Relaxed structures: BaSrHf2O6

Biaxial strain was applied to BaSrHf2O6 in the (110) plane. Positive strain is tensile. The atoms and the rest of the lattice relaxed, so that the only stress is the imposed one.

BaSrHf2O6 (I-42m), -2% biaxial strain in the (110) plane, relaxed in PBE (Quantum ESPRESSO):
{"group": "Fmm2", "cell": {"a": 8.133, "b": 8.395, "c": 8.232}, "sites": [["Ba", "4a", 0, 0, 0.0009], ["Hf", "8b", 0.25, 0.25, 0.2494], ["O", "8b", 0.25, 0.25, 0.0001], ["O", "8c", 0, 0.2088, 0.2608], ["O", "8d", 0.2113, 0, 0.7404], ["Sr", "4a", 0, 0, 0.4979]]}

BaSrHf2O6 (I-42m), -1% biaxial strain in the (110) plane, relaxed in PBE (Quantum ESPRESSO):
{"group": "Fmm2", "cell": {"a": 8.216, "b": 8.345, "c": 8.316}, "sites": [["Ba", "4a", 0, 0, 0.0004], ["Hf", "8b", 0.25, 0.25, 0.2497], ["O", "8b", 0.25, 0.25, 0.0001], ["O", "8c", 0, 0.2101, 0.2602], ["O", "8d", 0.2113, 0, 0.7404], ["Sr", "4a", 0, 0, 0.4989]]}

BaSrHf2O6 (I-42m), +1% biaxial strain in the (110) plane, relaxed in PBE (Quantum ESPRESSO):
{"group": "Fmm2", "cell": {"a": 8.256, "b": 8.382, "c": 8.484}, "sites": [["Ba", "4a", 0, 0, 0.0003], ["Hf", "8b", 0.25, 0.25, 0.2496], ["O", "8b", 0.25, 0.25, 0.0002], ["O", "8c", 0, 0.2111, 0.2599], ["O", "8d", 0.2121, 0, 0.7408], ["Sr", "4a", 0, 0, 0.4988]]}

BaSrHf2O6 (I-42m), +2% biaxial strain in the (110) plane, relaxed in PBE (Quantum ESPRESSO):
{"group": "Fmm2", "cell": {"a": 8.215, "b": 8.465, "c": 8.568}, "sites": [["Ba", "4a", 0, 0, 0.9997], ["Hf", "8b", 0.25, 0.25, 0.2511], ["O", "8b", 0.25, 0.25, 0.4995], ["O", "8c", 0, 0.2109, 0.7395], ["O", "8d", 0.213, 0, 0.2587], ["Sr", "4a", 0, 0, 0.5027]]}

BaSrHf2O6 (I-42m), +2% biaxial strain in the (110) plane, other dimensions held, relaxed in PBE (Quantum ESPRESSO):
{"group": "Fmm2", "cell": {"a": 8.299, "b": 8.465, "c": 8.568}, "sites": [["Ba", "4a", 0, 0, 0.9997], ["Hf", "8b", 0.25, 0.25, 0.2506], ["O", "8b", 0.25, 0.25, 0.4997], ["O", "8c", 0, 0.2138, 0.7407], ["O", "8d", 0.215, 0, 0.2583], ["Sr", "4a", 0, 0, 0.5018]]}
